Computed properties of In2GaPAs2 (Immm)

The starting structure is that of InAs (Fm-3m), with 1/3 of the As replaced by P and 1/3 of the In replaced by Ga in one ordered arrangement.

PBEsol: plane-wave DFT (VASP), gave the structure
PET-OMat-S: machine-learned potential, relaxed for itself

Computing times, on virtual CPUs of a shared server
Method | k-points | One run
PBEsol (VASP) | 10×10×10 | 4.1 min on 1 CPU
r2SCAN (VASP) | 10×10×10 | 3.3 min on 4 CPUs
PET-OMat-S | n/a | under 1 s on 1 CPU
One run is the wall time to compute the 6-atom cell from scratch, at fixed geometry with those k-points, plus any analysis of its bands, orbitals and charges, which differs between methods.

A machine-learned potential finds that this structure, once disturbed, distorts and gains at least 92 meV per atom. The density of states is a broadened average over interpolated bands, and can be 20% or more from the value at the Fermi level itself. The formation energy's elemental references include orthorhombic P. The k-mesh alone can make changes of about 3% in the density of states, so its trend here is hardly resolved.

Property | Method and value
Formation energy (eV/atom) | PBEsol gives −0.024, PET-OMat-S gives 0.010
Volume per atom (Å³) | PBEsol gives 20.63, PET-OMat-S gives 21.61
Bulk modulus (GPa) | PET-OMat-S gives 60
Density of states at E_F (states/eV per atom) | PBEsol gives 0.53

It has no band gap in PBEsol, and the states at the Fermi level are mainly As p and P p. The tight-binding model GFN1-xTB has no result, as it failed a test of convergence.

At 0 K, PET-OMat-S finds it unstable, with imaginary vibration at the zone centre (down to 126i cm⁻¹).

The crystal is orthorhombic (Immm). Its primitive cell in extended XYZ format, in Å:
6
Lattice="-3.8542 0 0 0 5.5249 0 1.9271 -2.7625 -5.8128" pbc="T T T"
P -1.927 2.762 0
Ga -1.927 0 0
As 0 0 -1.815
As -1.927 2.762 -3.998
In 0 2.762 -1.876
In -1.927 0 -3.936